Relaxed structures: CsRbSiAs2

In CsRbSiAs2, one As atom in 12 (8-fold site) was replaced by Se or Sn. All runs used one cell of 30 atoms, in which the atoms and the lattice relaxed.

CsRbSiAs2 (Ima2), relaxed in PBEsol (VASP):
{"group": "Ima2", "cell": {"a": 6.401, "b": 14.087, "c": 7.402}, "sites": [["As", "4b", 0.25, 0.0926, 0.5882], ["As", "4b", 0.25, 0.5971, 0.4055], ["Cs", "4b", 0.25, 0.1457, 0.086], ["Rb", "4b", 0.25, 0.6433, 0.9217], ["Si", "4a", 0, 0, 0.7486]]}

Se substituting for As (8-fold site) in CsRbSiAs2 (Ima2), 1 in 12, relaxed in PBEsol (VASP):
30
Lattice="3.2003 7.0274 3.6811 3.2073 -7.05 3.7176 12.8085 0.0131 -7.393" pbc="T T T"
Rb 14.439 -2.002 -4.261
Rb 11.164 2.04 -4.289
As 11.206 -1.314 -3.066
As 8.005 1.295 -3.1
Se 14.409 1.297 -3.133
Cs 14.47 4.914 -3.06
Si 6.406 0.012 -1.873
Si 9.597 0.004 -1.881
Si 12.765 -0.064 -1.813
Si 16.058 -0.053 -1.799
As 8.005 -1.359 -0.696
As 14.409 -1.401 -0.684
As 4.815 1.395 -0.712
As 11.203 1.363 -0.706
As 17.609 1.374 -0.669
Rb 7.998 -5.021 -0.572
Rb 11.179 5.028 -0.632
Cs 4.826 -2.031 0.637
Cs 8.005 2.042 0.636
Cs 14.398 2.016 0.618
As 7.991 5.731 0.643
Cs 11.122 -2.101 0.679
Si 6.409 -7.023 1.867
As 4.8 5.701 3.026
Rb 8.008 -2.02 3.146
Rb 4.862 2.039 3.122
As 8.013 1.313 4.345
Cs 4.822 -4.993 4.39
As 4.825 -1.304 4.353
Si 6.418 0.017 5.552

Sn substituting for As (8-fold site) in CsRbSiAs2 (Ima2), 1 in 12, spin-polarized, relaxed in PBEsol (VASP):
30
Lattice="3.2225 7.0599 3.6538 3.2318 -7.1432 3.803 12.9054 0.0708 -7.4542" pbc="T T T"
Rb 11.178 2.056 -4.271
Rb 14.502 -2.098 -4.247
Sn 14.493 1.483 -3.224
Cs 14.54 5.258 -3.131
As 11.247 -1.356 -3.01
As 8.066 1.278 -3.047
Si 6.444 -0.012 -1.87
Si 12.852 -0.026 -1.851
Si 16.18 0.019 -1.881
Si 9.647 -0.041 -1.833
As 8.027 -1.392 -0.69
As 14.536 -1.358 -0.727
As 4.857 1.371 -0.717
As 17.783 1.387 -0.705
As 11.247 1.298 -0.633
Rb 11.287 4.985 -0.619
Rb 8.063 -5.103 -0.488
Cs 11.292 -2.109 0.646
Cs 4.817 -2.039 0.642
Cs 8.059 2.063 0.625
As 8.059 5.764 0.581
Cs 14.493 1.998 0.68
As 4.856 5.737 2.942
Rb 4.943 2.016 3.117
Rb 8.085 -2.086 3.155
Cs 4.879 -4.94 4.295
As 4.891 -1.32 4.37
As 8.1 1.242 4.361
Si 9.696 -0.063 5.574
Si 6.494 -0.04 5.575
